Relaxed structures: Sn4HfZr3S12

In Sn4HfZr3S12, every Sn atom was replaced by Ca or Pb. Each began in the structure of Sn4HfZr3S12, and the atoms and the lattice relaxed within its symmetry.

Sn4HfZr3S12 (Pm), relaxed in HSE06 (VASP):
{"group": "Pm", "cell": {"a": 9.501, "b": 3.716, "c": 14.251, "beta": 90.15}, "sites": [["Hf", "1a", 0.6543, 0, 0.5505], ["S", "1a", 0.0152, 0, 0.1046], ["S", "1a", 0.1779, 0, 0.5033], ["S", "1a", 0.2632, 0, 0.7873], ["S", "1a", 0.5156, 0, 0.3969], ["S", "1a", 0.6781, 0, 0.9965], ["S", "1a", 0.7621, 0, 0.7116], ["S", "1b", 0.2382, 0.5, 0.2873], ["S", "1b", 0.3221, 0.5, 0.0035], ["S", "1b", 0.4868, 0.5, 0.6051], ["S", "1b", 0.7376, 0.5, 0.2126], ["S", "1b", 0.8174, 0.5, 0.4971], ["S", "1b", 0.9852, 0.5, 0.8952], ["Sn", "1a", 0.0603, 0, 0.3319], ["Sn", "1a", 0.56, 0, 0.1668], ["Sn", "1b", 0.4409, 0.5, 0.833], ["Sn", "1b", 0.94, 0.5, 0.6665], ["Zr", "1a", 0.1559, 0, 0.9499], ["Zr", "1b", 0.3444, 0.5, 0.4507], ["Zr", "1b", 0.8447, 0.5, 0.0498]]}

Ca4HfZr3S12 (Pm), relaxed in HSE06 (VASP):
{"group": "Pm", "cell": {"a": 8.363, "b": 3.719, "c": 13.972, "beta": 90.11}, "sites": [["Ca", "1a", 0.4052, 0, 0.2017], ["Ca", "1a", 0.9046, 0, 0.2993], ["Ca", "1b", 0.0928, 0.5, 0.7011], ["Ca", "1b", 0.5957, 0.5, 0.7979], ["Hf", "1a", 0.6917, 0, 0.5443], ["S", "1a", 0.163, 0, 0.5429], ["S", "1a", 0.3199, 0, 0.7946], ["S", "1a", 0.4964, 0, 0.3975], ["S", "1a", 0.6616, 0, 0.9568], ["S", "1a", 0.8197, 0, 0.7031], ["S", "1a", 0.995, 0, 0.1031], ["S", "1b", 0.0047, 0.5, 0.897], ["S", "1b", 0.1799, 0.5, 0.2949], ["S", "1b", 0.3386, 0.5, 0.043], ["S", "1b", 0.5067, 0.5, 0.6024], ["S", "1b", 0.6801, 0.5, 0.2055], ["S", "1b", 0.8384, 0.5, 0.4598], ["Zr", "1a", 0.1943, 0, 0.9549], ["Zr", "1b", 0.3058, 0.5, 0.4553], ["Zr", "1b", 0.8059, 0.5, 0.045]]}

Ca4HfZr3S12 (Pm), relaxed in r2SCAN (VASP):
{"group": "Pm", "cell": {"a": 8.375, "b": 3.73, "c": 13.978, "beta": 90.14}, "sites": [["Ca", "1a", 0.4033, 0, 0.2014], ["Ca", "1a", 0.9029, 0, 0.2999], ["Ca", "1b", 0.0942, 0.5, 0.7007], ["Ca", "1b", 0.5978, 0.5, 0.7981], ["Hf", "1a", 0.6917, 0, 0.5446], ["S", "1a", 0.1629, 0, 0.5432], ["S", "1a", 0.3216, 0, 0.7942], ["S", "1a", 0.4967, 0, 0.3971], ["S", "1a", 0.6613, 0, 0.9564], ["S", "1a", 0.8213, 0, 0.703], ["S", "1a", 0.9949, 0, 0.1037], ["S", "1b", 0.0047, 0.5, 0.8964], ["S", "1b", 0.1782, 0.5, 0.2946], ["S", "1b", 0.3389, 0.5, 0.0433], ["S", "1b", 0.5073, 0.5, 0.6028], ["S", "1b", 0.6784, 0.5, 0.2059], ["S", "1b", 0.8385, 0.5, 0.46], ["Zr", "1a", 0.1946, 0, 0.9544], ["Zr", "1b", 0.3056, 0.5, 0.455], ["Zr", "1b", 0.8055, 0.5, 0.0454]]}

Pb4HfZr3S12 (Pm), relaxed in HSE06 (VASP):
{"group": "Pm", "cell": {"a": 9.269, "b": 3.777, "c": 14.096, "beta": 90.09}, "sites": [["Hf", "1a", 0.6623, 0, 0.5489], ["Pb", "1a", 0.0329, 0, 0.3283], ["Pb", "1a", 0.5333, 0, 0.1713], ["Pb", "1b", 0.4678, 0.5, 0.8283], ["Pb", "1b", 0.9663, 0.5, 0.671], ["S", "1a", 0.0102, 0, 0.1042], ["S", "1a", 0.1728, 0, 0.5093], ["S", "1a", 0.2684, 0, 0.7868], ["S", "1a", 0.5107, 0, 0.397], ["S", "1a", 0.673, 0, 0.9909], ["S", "1a", 0.7669, 0, 0.7118], ["S", "1b", 0.2325, 0.5, 0.2872], ["S", "1b", 0.3274, 0.5, 0.0091], ["S", "1b", 0.4919, 0.5, 0.6043], ["S", "1b", 0.7326, 0.5, 0.2131], ["S", "1b", 0.8234, 0.5, 0.4916], ["S", "1b", 0.9903, 0.5, 0.8956], ["Zr", "1a", 0.1639, 0, 0.9511], ["Zr", "1b", 0.3364, 0.5, 0.4518], ["Zr", "1b", 0.8369, 0.5, 0.0486]]}

Pb4HfZr3S12 (Pm), relaxed in PBEsol (VASP):
{"group": "Pm", "cell": {"a": 8.968, "b": 3.741, "c": 13.785, "beta": 90.09}, "sites": [["Hf", "1a", 0.6652, 0, 0.5494], ["Pb", "1a", 0.0151, 0, 0.3267], ["Pb", "1a", 0.5167, 0, 0.1733], ["Pb", "1b", 0.485, 0.5, 0.8267], ["Pb", "1b", 0.9834, 0.5, 0.673], ["S", "1a", 0.0117, 0, 0.1069], ["S", "1a", 0.1654, 0, 0.5125], ["S", "1a", 0.2728, 0, 0.7826], ["S", "1a", 0.5116, 0, 0.3942], ["S", "1a", 0.6663, 0, 0.9878], ["S", "1a", 0.771, 0, 0.7158], ["S", "1b", 0.2277, 0.5, 0.2828], ["S", "1b", 0.3345, 0.5, 0.0124], ["S", "1b", 0.4907, 0.5, 0.6065], ["S", "1b", 0.7289, 0.5, 0.2175], ["S", "1b", 0.8306, 0.5, 0.4886], ["S", "1b", 0.9892, 0.5, 0.893], ["Zr", "1a", 0.1672, 0, 0.9503], ["Zr", "1b", 0.3326, 0.5, 0.4507], ["Zr", "1b", 0.8342, 0.5, 0.0494]]}

Pb4HfZr3S12 (Pm), relaxed in r2SCAN (VASP):
{"group": "Pm", "cell": {"a": 9.21, "b": 3.79, "c": 14.03, "beta": 90.09}, "sites": [["Hf", "1a", 0.6645, 0, 0.5487], ["Pb", "1a", 0.0249, 0, 0.3264], ["Pb", "1a", 0.5256, 0, 0.1734], ["Pb", "1b", 0.4757, 0.5, 0.8263], ["Pb", "1b", 0.974, 0.5, 0.6727], ["S", "1a", 0.0099, 0, 0.1049], ["S", "1a", 0.1702, 0, 0.5104], ["S", "1a", 0.272, 0, 0.7855], ["S", "1a", 0.5104, 0, 0.3966], ["S", "1a", 0.6703, 0, 0.9901], ["S", "1a", 0.7702, 0, 0.7126], ["S", "1b", 0.2289, 0.5, 0.286], ["S", "1b", 0.3299, 0.5, 0.0101], ["S", "1b", 0.4929, 0.5, 0.6047], ["S", "1b", 0.7292, 0.5, 0.2145], ["S", "1b", 0.8256, 0.5, 0.4906], ["S", "1b", 0.9906, 0.5, 0.8949], ["Zr", "1a", 0.1662, 0, 0.9511], ["Zr", "1b", 0.3341, 0.5, 0.4519], ["Zr", "1b", 0.8347, 0.5, 0.0486]]}
